Computed properties of MoReSi (P-62m)

MoReSi was built from TaReSi (P-62m) by replacing Ta by Mo.

Our DFT code relaxed the cell in r2SCAN, with our DFT code's soft PAW datasets, plane waves to 500 eV, Gaussian smearing of 0.1 eV. That geometry also served for the hybrid HSE06 (our DFT code). A copy was also relaxed with PBEsol (our DFT code) and the machine-learned potential PET-OMAD-S.

Computing times, on virtual CPUs of a shared AMD EPYC server
Method | k-points | One run
r2SCAN (our DFT code) | 6×6×10 | 61 s on 1 CPU
PBEsol (our DFT code) | 6×6×10 | 32 s on 1 CPU
TPSS (VASP) | 6×6×10 | not given
HSE06 (our DFT code) | 6×6×10 | 88 s on 6 CPUs
PET-OMAD-S | n/a | under 1 s on 1 CPU
PBEsol+DMFT (w2dynamics) | 14×6×6 | not given
One run is the wall time to compute the 9-atom cell from scratch, at fixed geometry with those k-points, plus any analysis of its bands, orbitals and charges, which differs between methods. DMFT's k-points and times are for primitive cells, which can have fewer atoms, and one run covers its bands and all the iterations of its loop.

A machine-learned potential finds that this structure, once disturbed, distorts and gains at least 12 meV per atom. HSE06 tends to make a metal's bands too wide and its moments too large, so a GGA is often nearer to measurement. The density of states is a broadened average over interpolated bands, and can be 20% or more from the value at the Fermi level itself.

data_MoReSi
_symmetry_space_group_name_H-M 'P-62m'
_symmetry_Int_Tables_number 189
_cell_length_a 7.063
_cell_length_b 7.063
_cell_length_c 2.933
_cell_angle_alpha 90
_cell_angle_beta 90
_cell_angle_gamma 120
loop_
_atom_site_label
_atom_site_fract_x
_atom_site_fract_y
_atom_site_fract_z
Si1 0 0 0
Si2 0.3333 0.6667 0.5
Mo1 0 0.375 0
Re1 0 0.7078 0.5

Property | r2SCAN | HSE06 | PBEsol | PET-OMAD-S
Formation energy (eV/atom) | −0.206 | n/a | −0.262 | −0.244
Volume per atom (Å³) | 14.08 | n/a | 13.95 | 13.95
Bulk modulus (GPa) | n/a | n/a | 290 | 266
Density of states at E_F (states/eV per atom) | 0.50 | 0.39 | 0.51 | n/a
Shear modulus (GPa) | n/a | n/a | 76 | 80
Debye temperature from elasticity (K) | n/a | n/a | 346 | 355
Highest phonon at Γ (cm⁻¹) | n/a | n/a | 399 | 384

It has no band gap in r2SCAN, and the states at the Fermi level are mainly Mo d and Re d. It has none in HSE06 either. Dynamical mean-field theory (PBEsol+DMFT in w2dynamics; U = 3.2 eV and J = 0.53 eV on Mo d) describes the paramagnet at 600 K. Such results depend on U and J. The paramagnet is a Fermi liquid. It has a mass enhancement of 1.1 and no large unscreened d moment.

At 0 K, PBEsol finds no imaginary vibration at the zone centre.